Relaxed structures: Cu4SbAs

In Cu4SbAs, one As atom in 4 was replaced by Si, P or Ge. All runs used one cell of 24 atoms, in which the atoms and the lattice relaxed.

Si substituting for As in Cu4SbAs (P4mm), 1 in 4, relaxed in PBEsol (VASP):
{"group": "I4mm", "cell": {"a": 7.699, "c": 11.885}, "sites": [["As", "2a", 0, 0, 0.8536], ["As", "4b", 0, 0.5, 0.3532], ["Cu", "2a", 0, 0, 0.1517], ["Cu", "2a", 0, 0, 0.6435], ["Cu", "4b", 0, 0.5, 0.1406], ["Cu", "8c", 0.2424, 0.2424, 0.3619], ["Cu", "8d", 0, 0.2473, 0.4957], ["Cu", "8d", 0, 0.2484, 0.9926], ["Sb", "8c", 0.2485, 0.2485, 0.1509], ["Si", "2a", 0, 0, 0.3588]]}

P substituting for As in Cu4SbAs (P4mm), 1 in 4, relaxed in PBEsol (VASP):
{"group": "I4mm", "cell": {"a": 7.717, "c": 11.843}, "sites": [["As", "2a", 0, 0, 0.8543], ["As", "4b", 0, 0.5, 0.3527], ["Cu", "2a", 0, 0, 0.1594], ["Cu", "2a", 0, 0, 0.6442], ["Cu", "4b", 0, 0.5, 0.1392], ["Cu", "8c", 0.2494, 0.2494, 0.3616], ["Cu", "8d", 0, 0.2453, 0.4921], ["Cu", "8d", 0, 0.2476, 0.9953], ["P", "2a", 0, 0, 0.3626], ["Sb", "8c", 0.2497, 0.2497, 0.65]]}

Ge substituting for As in Cu4SbAs (P4mm), 1 in 4, relaxed in PBEsol (VASP):
{"group": "I4mm", "cell": {"a": 7.72, "c": 11.914}, "sites": [["As", "2a", 0, 0, 0.8535], ["As", "4b", 0, 0.5, 0.3544], ["Cu", "2a", 0, 0, 0.1414], ["Cu", "2a", 0, 0, 0.641], ["Cu", "4b", 0, 0.5, 0.1427], ["Cu", "8c", 0.2476, 0.2476, 0.363], ["Cu", "8d", 0, 0.2501, 0.4959], ["Cu", "8d", 0, 0.2501, 0.9942], ["Ge", "2a", 0, 0, 0.3517], ["Sb", "8c", 0.2491, 0.2491, 0.1515]]}
